Relaxed structures: Li2Cu2TeO6

One point defect at a time was put into Li2Cu2TeO6: Cu-on-Li antisite; Cu vacancy; Xe interstitial. The perfect cell has 33 atoms. Its lattice was held, and the atoms relaxed.

Li2Cu2TeO6 (C2/m), spin-polarized, relaxed in r2SCAN:
{"group": "C2/m", "cell": {"a": 5.686, "b": 8.591, "c": 5.356, "beta": 115.8}, "sites": [["Cu", "4h", 0, 0.3365, 0.5], ["Li", "4g", 0, 0.1992, 0], ["O", "4i", 0.2372, 0, 0.3204], ["O", "8j", 0.1937, 0.1662, 0.7445], ["Te", "2c", 0, 0, 0.5]]}

A neutral Cu-on-Li antisite in Li2Cu2TeO6 (C2/m), 33-atom cell, spin-polarized, relaxed in r2SCAN:
33
Lattice="0.4906 -4.2954 4.8248 0.4906 4.2954 4.8248 -8.0385 0 4.7869" pbc="T T T"
Te -1.176 0.016 2.406
O -2.93 0.013 3.29
O -0.646 -1.414 3.586
O -0.638 1.441 3.584
Li -2.324 -1.679 4.818
Li -2.359 1.715 4.822
Li 0.462 2.616 4.819
O -4.021 -1.435 6.036
O -1.224 -2.854 6.053
O -4.05 1.424 6.051
O -1.216 2.881 6.051
O -7.461 0.013 6.309
O -1.751 0.02 6.374
Cu -3.514 -2.894 7.235
Cu -6.385 -1.393 7.185
Cu -0.686 -1.394 7.231
Te -3.525 -0.001 7.223
Cu -6.387 1.401 7.188
Cu -0.686 1.425 7.231
Cu -3.515 2.902 7.239
O -5.309 0.001 8.082
O 0.38 0.02 8.088
O -5.85 -2.871 8.373
O -3.005 -1.431 8.414
O -5.879 2.861 8.388
O -3.017 1.399 8.461
Li -7.542 -2.581 9.602
Li -4.705 -1.756 9.624
Cu -4.705 1.586 9.624
O -6.404 -1.431 10.835
O -6.392 1.399 10.787
O -4.101 0.001 11.166
Te -5.885 -0.001 12.025

A neutral Cu-on-Li antisite in Li2Cu2TeO6 (C2/m), 33-atom cell, spin-polarized, relaxed in PBEsol:
33
Lattice="0.4934 -4.3007 4.8425 0.4934 4.3007 4.8425 -8.0528 0 4.8011" pbc="T T T"
Te -1.178 0.015 2.414
O -2.953 0.007 3.293
O -0.667 -1.425 3.609
O -0.658 1.454 3.605
Li -2.332 -1.691 4.835
Li -2.361 1.736 4.839
Li 0.471 2.61 4.836
O -4.025 -1.449 6.047
O -1.204 -2.847 6.066
O -4.038 1.445 6.073
O -1.195 2.875 6.062
O -7.455 0.007 6.337
O -1.743 0.022 6.412
Cu -6.399 -1.397 7.208
Cu -6.399 1.405 7.214
Cu -3.515 -2.896 7.258
Cu -0.684 -1.399 7.257
Te -3.538 -0.004 7.252
Cu -0.684 1.431 7.257
Cu -3.516 2.903 7.265
O -5.34 0.003 8.12
O 0.374 0.022 8.102
O -5.877 -2.856 8.399
O -5.89 2.852 8.425
O -3.031 -1.443 8.454
O -3.065 1.415 8.516
Li -7.553 -2.565 9.633
Li -4.711 -1.773 9.657
Cu -4.711 1.573 9.657
O -6.356 1.415 10.799
O -6.39 -1.443 10.861
O -4.081 0.003 11.195
Te -5.883 -0.004 12.062

A neutral Cu vacancy in Li2Cu2TeO6 (C2/m), 33-atom cell, spin-polarized, relaxed in r2SCAN:
32
Lattice="0.4906 -4.2954 4.8248 0.4906 4.2954 4.8248 -8.0385 0 4.7869" pbc="T T T"
Te -1.139 0.008 2.429
O -2.971 -0.022 3.255
O -0.67 -1.415 3.617
O -0.693 1.491 3.597
Li -2.352 -1.643 4.812
Li -2.352 1.862 4.812
O -4.034 -1.415 6.007
O -4.012 1.491 6.027
O -1.148 2.899 6.042
O -1.306 -2.816 6.138
O -7.475 0.12 6.313
O -1.733 -0.022 6.37
Cu -3.568 -2.876 7.226
Cu -0.699 -1.399 7.239
Te -3.566 0.008 7.195
Cu -6.372 1.347 7.206
Cu -0.646 1.42 7.223
Cu -3.516 2.897 7.21
O 0.354 -0.043 8.099
O -5.268 0.12 8.099
O -2.908 1.48 8.312
O -5.816 2.741 8.291
O -3.066 -1.396 8.407
O -5.81 -3.101 8.514
Li -4.893 -1.658 9.439
Li -7.479 -2.61 9.559
Li -4.774 1.685 9.677
Li -7.36 2.637 9.797
O -6.443 1.195 10.722
O -6.437 -1.555 10.945
O -4.077 -0.043 11.175
Te -5.881 0.021 12.03

A neutral Cu vacancy in Li2Cu2TeO6 (C2/m), 33-atom cell, spin-polarized, relaxed in PBEsol:
32
Lattice="0.4934 -4.3007 4.8425 0.4934 4.3007 4.8425 -8.0528 0 4.8011" pbc="T T T"
Te -1.139 0.013 2.437
O -2.992 -0.016 3.264
O -0.684 -1.431 3.63
O -0.702 1.506 3.611
Li -2.355 -1.658 4.829
Li -2.355 1.879 4.829
O -4.026 -1.431 6.027
O -4.009 1.506 6.046
O -1.295 -2.809 6.149
O -1.133 2.888 6.064
O -7.483 0.117 6.329
O -1.719 -0.016 6.393
Cu -3.561 -2.873 7.246
Te -3.571 0.013 7.22
Cu -6.382 1.35 7.229
Cu -3.524 2.901 7.243
Cu -0.693 -1.4 7.257
Cu -0.656 1.428 7.254
O 0.331 -0.035 8.117
O -5.28 0.117 8.13
O -5.833 2.743 8.325
O -3.084 -1.413 8.436
O -2.922 1.492 8.351
O -5.855 -3.104 8.565
Li -4.927 -1.657 9.45
Li -7.507 -2.636 9.613
Li -4.762 1.665 9.688
Li -7.343 2.643 9.851
O -6.415 1.197 10.736
O -6.437 -1.557 10.975
O -4.055 -0.035 11.225
Te -5.888 0.025 12.072

A neutral Xe interstitial in Li2Cu2TeO6 (C2/m), 33-atom cell, spin-polarized, relaxed in r2SCAN:
34
Lattice="0.4906 -4.2954 4.8248 0.4906 4.2954 4.8248 -8.0385 0 4.7869" pbc="T T T"
Te -1.187 0 2.416
O -2.838 0 3.389
O -0.613 -1.417 3.573
O -0.612 1.417 3.573
Li 0.423 -2.57 4.737
Li 0.424 2.57 4.737
Xe -5.207 0.004 4.81
Li -2.304 -1.725 4.918
Li -2.304 1.725 4.918
O -1.27 -2.879 6.083
O -1.269 2.879 6.083
O -7.574 0.001 6.23
O -3.825 -1.533 6.287
O -3.822 1.533 6.29
O -1.725 -0.001 6.445
Cu -6.512 -1.37 7.078
Cu -6.512 1.371 7.08
Cu -0.695 -1.432 7.24
Cu -0.696 1.432 7.24
Cu -3.41 -2.926 7.361
Te -3.434 -0.001 7.427
Cu -3.408 2.924 7.365
O 0.334 0 8.034
O -5.264 0 8.104
O -6.097 -2.762 8.152
O -6.095 2.764 8.154
O -2.958 -1.414 8.633
O -2.954 1.407 8.635
Li -4.714 -1.398 9.634
Li -4.713 1.401 9.633
O -6.472 -1.411 10.632
O -6.472 1.412 10.632
O -4.165 0 11.163
Te -5.995 0 11.838

A neutral Xe interstitial in Li2Cu2TeO6 (C2/m), 33-atom cell, spin-polarized, relaxed in PBEsol:
34
Lattice="0.4934 -4.3007 4.8425 0.4934 4.3007 4.8425 -8.0528 0 4.8011" pbc="T T T"
Te -1.187 0 2.424
O -2.857 0 3.402
O -0.62 -1.43 3.592
O -0.62 1.43 3.592
Li 0.426 -2.572 4.776
Xe -5.214 0.001 4.824
Li 0.427 2.573 4.776
Li -2.308 -1.728 4.913
Li -2.308 1.728 4.913
O -1.262 -2.871 6.098
O -1.262 2.871 6.098
O -7.571 0 6.247
O -3.85 -1.54 6.274
O -3.849 1.54 6.275
O -1.718 0 6.463
Cu -6.523 -1.371 7.123
Cu -6.523 1.372 7.124
Cu -0.694 -1.434 7.266
Cu -0.694 1.434 7.266
Cu -3.411 -2.929 7.366
Te -3.449 0 7.438
Cu -3.411 2.929 7.367
O -5.287 0 8.134
O 0.331 0 8.069
O -6.085 -2.761 8.215
O -6.084 2.761 8.216
O -2.981 -1.428 8.644
O -2.98 1.427 8.645
Li -4.721 -1.402 9.666
Li -4.72 1.402 9.667
O -6.46 -1.427 10.688
O -6.46 1.428 10.688
O -4.153 0 11.199
Te -5.991 0 11.894
